Computed properties of InCoS2 (R-3m)

This crystal was modelled from AuCoS2 (R-3m) by replacing Au by In.

Structure relaxed by PBEsol in the program VASP. Also run on that structure: the hybrid HSE06 (VASP). Relaxed separately: the machine-learned potential MACE-MPA-0 and r2SCAN (VASP).

Computing times, on virtual CPUs of a shared Intel Xeon server
Method | k-points | One run
PBEsol (VASP) | 13×13×13 | not given
r2SCAN (VASP) | 13×13×13 | not given
mBEEF (VASP) | 13×13×13 | not given
HSE06 (VASP) | 12×12×12 | not given
sX-LDA (VASP) | 7×7×7 | not given
RPA@r2SCAN (VASP) | n/a | not given
MACE-MPA-0 | n/a | under 1 s on 1 CPU
PBEsol+DMFT (w2dynamics) | 12×12×12 | 5.6 min on 8 CPUs
One run is the wall time to compute the 4-atom cell from scratch, at fixed geometry with those k-points, plus any analysis of its bands, orbitals and charges, which differs between methods. HSE06 (VASP) takes its exact exchange from every second k-point along each axis. The RPA's time for a cell covers about twenty starts of its program, on the primitive cell and several k-meshes, which count as one run. DMFT's k-points and times are for primitive cells, which can have fewer atoms, and one run covers its bands and all the iterations of its loop.

The properties listed below are for a state with no moment on Co. The formation energy's elemental references include the S8 molecule. HSE06 tends to make a metal's bands too wide and its moments too large, so a GGA is often nearer to measurement. The density of states is a broadened average over interpolated bands, and can be 20% or more from the value at the Fermi level itself.

The crystal is trigonal (R-3m). Its primitive cell in POSCAR format:
InCoS2
1.0
-3.3196 0 0
1.6598 -2.8748 0
1.6598 0.9583 7.6247
S Co In
2 1 1
Direct
0.7634 0.3817 0.1451
0.2366 0.6183 0.8549
0 0 0
0 0.5 0.5

Formation energy (eV/atom): PBEsol gives −0.417, MACE-MPA-0 gives −0.293, r2SCAN gives −0.444
Volume per atom (Å³): PBEsol gives 18.19, MACE-MPA-0 gives 19.33, r2SCAN gives 18.49
Bulk modulus (GPa): PBEsol gives 72, MACE-MPA-0 gives 45, r2SCAN gives 74
Density of states at E_F (states/eV per atom): PBEsol gives 0.52, HSE06 gives 0.22, r2SCAN gives 0.44
Shear modulus (GPa): PBEsol gives 26, MACE-MPA-0 gives 14, r2SCAN gives 33
Debye temperature from elasticity (K): PBEsol gives 277, MACE-MPA-0 gives 209, r2SCAN gives 311

It has no band gap in PBEsol, and the states at the Fermi level are mainly Co d and S p. It has none in HSE06 either. Local-orbital LDA in the program SIESTA disagrees on the formation energy, giving −0.628 eV/atom. Dynamical mean-field theory (PBEsol+DMFT in w2dynamics; U = 7.3 eV and J = 0.88 eV on Co d; a static U of 3 eV on S p) describes the paramagnet at 600 K. Such results depend on U and J, and some true Mott insulators stay metals. The paramagnet is a Fermi liquid. It has a mass enhancement of 1.1 and no large unscreened d moment.

At 0 K, local-orbital LDA in the program SIESTA finds no imaginary vibration at the zone centre, though MACE-MPA-0 finds it unstable, with imaginary vibration in a supercell of 64 atoms (down to 37i cm⁻¹). The RPA's numerical error is about 5 meV per atom in a crystal with a clear gap and 15 in one without, or at times three times that, so it doesn't resolve smaller differences. Its formation energies count from magnetic elements whose own energies can be 0.1 to 0.2 eV per atom off. In RPA@r2SCAN (VASP), at the PBEsol geometry and so with some strain energy, this crystal's formation energy from the elements is −0.424 eV/atom.